Relaxed structures: Si2C

In Si2C, every Si atom was replaced by Ge or Sn. Each began in the structure of Si2C, and the atoms and the lattice relaxed within its symmetry.

Si2C (I-4m2), relaxed in PBEsol (our DFT code):
{"group": "I-4m2", "cell": {"a": 3.23, "c": 14.745}, "sites": [["C", "4e", 0, 0, 0.1793], ["Si", "2b", 0, 0, 0.5], ["Si", "2c", 0, 0.5, 0.25], ["Si", "4f", 0, 0.5, 0.6093]]}

Si2C (I-4m2), relaxed in SOGGA11 (VASP):
{"group": "I-4m2", "cell": {"a": 3.227, "c": 14.746}, "sites": [["C", "4e", 0, 0, 0.3205], ["Si", "2a", 0, 0, 0], ["Si", "2d", 0, 0.5, 0.75], ["Si", "4f", 0, 0.5, 0.1094]]}

Si2C (I-4m2), relaxed in rSCAN (GPAW):
{"group": "I-4m2", "cell": {"a": 3.299, "c": 14.377}, "sites": [["C", "4e", 0, 0, 0.179], ["Si", "2b", 0, 0, 0.5], ["Si", "2c", 0, 0.5, 0.25], ["Si", "4f", 0, 0.5, 0.6063]]}

Si2C (I-4m2), relaxed in vdW-DF-cx (SIESTA):
{"group": "I-4m2", "cell": {"a": 3.287, "c": 14.715}, "sites": [["C", "4e", 0, 0, 0.179], ["Si", "2b", 0, 0, 0.5], ["Si", "2c", 0, 0.5, 0.25], ["Si", "4f", 0, 0.5, 0.6078]]}

Ge2C (I-4m2), relaxed in SOGGA11 (VASP):
{"group": "I-4m2", "cell": {"a": 3.409, "c": 15.408}, "sites": [["C", "4e", 0, 0, 0.1793], ["Ge", "2b", 0, 0, 0.5], ["Ge", "2c", 0, 0.5, 0.25], ["Ge", "4f", 0, 0.5, 0.6088]]}

Ge2C (I-4m2), relaxed in rSCAN (GPAW):
{"group": "I-4m2", "cell": {"a": 3.479, "c": 14.94}, "sites": [["C", "4e", 0, 0, 0.1782], ["Ge", "2b", 0, 0, 0.5], ["Ge", "2c", 0, 0.5, 0.25], ["Ge", "4f", 0, 0.5, 0.6043]]}

Ge2C (I-4m2), relaxed in vdW-DF-cx (SIESTA):
{"group": "I-4m2", "cell": {"a": 3.512, "c": 15.137}, "sites": [["C", "4e", 0, 0, 0.1782], ["Ge", "2b", 0, 0, 0.5], ["Ge", "2c", 0, 0.5, 0.25], ["Ge", "4f", 0, 0.5, 0.6046]]}

Sn2C (I-4m2), unstable to distortion according to a learned potential, relaxed in r2SCAN (our DFT code):
{"group": "I-4m2", "cell": {"a": 3.466, "c": 21.943}, "sites": [["C", "4e", 0, 0, 0.191], ["Sn", "2b", 0, 0, 0.5], ["Sn", "2c", 0, 0.5, 0.25], ["Sn", "4f", 0, 0.5, 0.6305]]}

Sn2C (I-4m2), unstable to distortion according to a learned potential, relaxed in SOGGA11 (VASP):
{"group": "I-4m2", "cell": {"a": 3.43, "c": 22.1}, "sites": [["C", "4e", 0, 0, 0.1909], ["Sn", "2b", 0, 0, 0.5], ["Sn", "2c", 0, 0.5, 0.25], ["Sn", "4f", 0, 0.5, 0.6304]]}

Sn2C (I-4m2), unstable to distortion according to a learned potential, relaxed in vdW-DF-cx (SIESTA):
{"group": "I-4m2", "cell": {"a": 3.508, "c": 21.785}, "sites": [["C", "4e", 0, 0, 0.3101], ["Sn", "2a", 0, 0, 0], ["Sn", "2d", 0, 0.5, 0.75], ["Sn", "4f", 0, 0.5, 0.1281]]}

Ge2C (I-4m2), held on the lattice of Si2C, relaxed in r2SCAN (our DFT code):
{"group": "I-4m2", "cell": {"a": 3.302, "c": 14.357}, "sites": [["C", "4e", 0, 0, 0.1783], ["Ge", "2b", 0, 0, 0.5], ["Ge", "2c", 0, 0.5, 0.25], ["Ge", "4f", 0, 0.5, 0.6052]]}

Ge2C (I-4m2), held on the lattice of Si2C, relaxed in PBEsol (our DFT code):
{"group": "I-4m2", "cell": {"a": 3.23, "c": 14.745}, "sites": [["C", "4e", 0, 0, 0.1784], ["Ge", "2b", 0, 0, 0.5], ["Ge", "2c", 0, 0.5, 0.25], ["Ge", "4f", 0, 0.5, 0.6077]]}

Ge2C (I-4m2), held on the lattice of Si2C, relaxed in SOGGA11 (VASP):
{"group": "I-4m2", "cell": {"a": 3.226, "c": 14.746}, "sites": [["C", "4e", 0, 0, 0.321], ["Ge", "2a", 0, 0, 0], ["Ge", "2d", 0, 0.5, 0.75], ["Ge", "4f", 0, 0.5, 0.1089]]}

Ge2C (I-4m2), held on the lattice of Si2C, relaxed in vdW-DF-cx (SIESTA):
{"group": "I-4m2", "cell": {"a": 3.287, "c": 14.717}, "sites": [["C", "4e", 0, 0, 0.3217], ["Ge", "2a", 0, 0, 0], ["Ge", "2d", 0, 0.5, 0.75], ["Ge", "4f", 0, 0.5, 0.1065]]}
